Relaxed structures: KLaO2

The amount of Zr in KLaO2 was varied, by putting it in place of one La atom in cells of 28 and 16 atoms. In each cell the atoms and the lattice relaxed.

KLaO2 (R-3m), relaxed in PBE (SIESTA):
{"group": "R-3m", "cell": {"a": 3.735, "c": 18.744}, "sites": [["K", "3a", 0, 0, 0], ["La", "3b", 0, 0, 0.5], ["O", "6c", 0, 0, 0.2312]]}

Zr substituting for La in KLaO2 (R-3m), 14.3% Zr, relaxed in PBEsol (Quantum ESPRESSO):
{"group": "R-3", "cell": {"a": 9.582, "c": 18.48}, "sites": [["K", "3a", 0, 0, 0], ["K", "18f", 0.0466, 0.2334, 0.6652], ["La", "18f", 0.0509, 0.2419, 0.1659], ["O", "6c", 0, 0, 0.2308], ["O", "18f", 0.0418, 0.2093, 0.4384], ["O", "18f", 0.052, 0.2408, 0.8993], ["Zr", "3b", 0, 0, 0.5]]}

Zr substituting for La in KLaO2 (R-3m), 14.3% Zr, relaxed in r2SCAN (VASP):
{"group": "R-3", "cell": {"a": 9.643, "c": 18.639}, "sites": [["K", "3a", 0, 0, 0], ["K", "18f", 0.0461, 0.2335, 0.6653], ["La", "18f", 0.0508, 0.2418, 0.1659], ["O", "6c", 0, 0, 0.2309], ["O", "18f", 0.0417, 0.209, 0.4386], ["O", "18f", 0.052, 0.2409, 0.8993], ["Zr", "3b", 0, 0, 0.5]]}

Zr substituting for La in KLaO2 (R-3m), 14.3% Zr, relaxed in PBE (SIESTA):
{"group": "R-3", "cell": {"a": 9.703, "c": 18.753}, "sites": [["K", "3a", 0, 0, 0], ["K", "18f", 0.047, 0.2334, 0.665], ["La", "18f", 0.0505, 0.2416, 0.1661], ["O", "6c", 0, 0, 0.2312], ["O", "18f", 0.042, 0.21, 0.4384], ["O", "18f", 0.0517, 0.2406, 0.8994], ["Zr", "3b", 0, 0, 0.5]]}

Zr substituting for La in KLaO2 (R-3m), 25% Zr, relaxed in PBEsol (Quantum ESPRESSO):
{"group": "R-3m", "cell": {"a": 7.121, "c": 18.59}, "sites": [["K", "3b", 0, 0, 0.5], ["K", "9d", 0, 0.5, 0.5], ["La", "9e", 0, 0.5, 0], ["O", "6c", 0, 0, 0.2632], ["O", "18h", 0.0373, 0.5186, 0.7287], ["Zr", "3a", 0, 0, 0]]}

Zr substituting for La in KLaO2 (R-3m), 25% Zr, relaxed in r2SCAN (VASP):
{"group": "R-3m", "cell": {"a": 7.17, "c": 18.749}, "sites": [["K", "3b", 0, 0, 0.5], ["K", "9d", 0, 0.5, 0.5], ["La", "9e", 0, 0.5, 0], ["O", "6c", 0, 0, 0.2634], ["O", "18h", 0.038, 0.519, 0.7285], ["Zr", "3a", 0, 0, 0]]}

Zr substituting for La in KLaO2 (R-3m), 25% Zr, relaxed in PBE (SIESTA):
{"group": "R-3m", "cell": {"a": 7.22, "c": 18.826}, "sites": [["K", "3a", 0, 0, 0], ["K", "9e", 0, 0.5, 0], ["La", "9d", 0, 0.5, 0.5], ["O", "6c", 0, 0, 0.2365], ["O", "18h", 0.0372, 0.5186, 0.2288], ["Zr", "3b", 0, 0, 0.5]]}
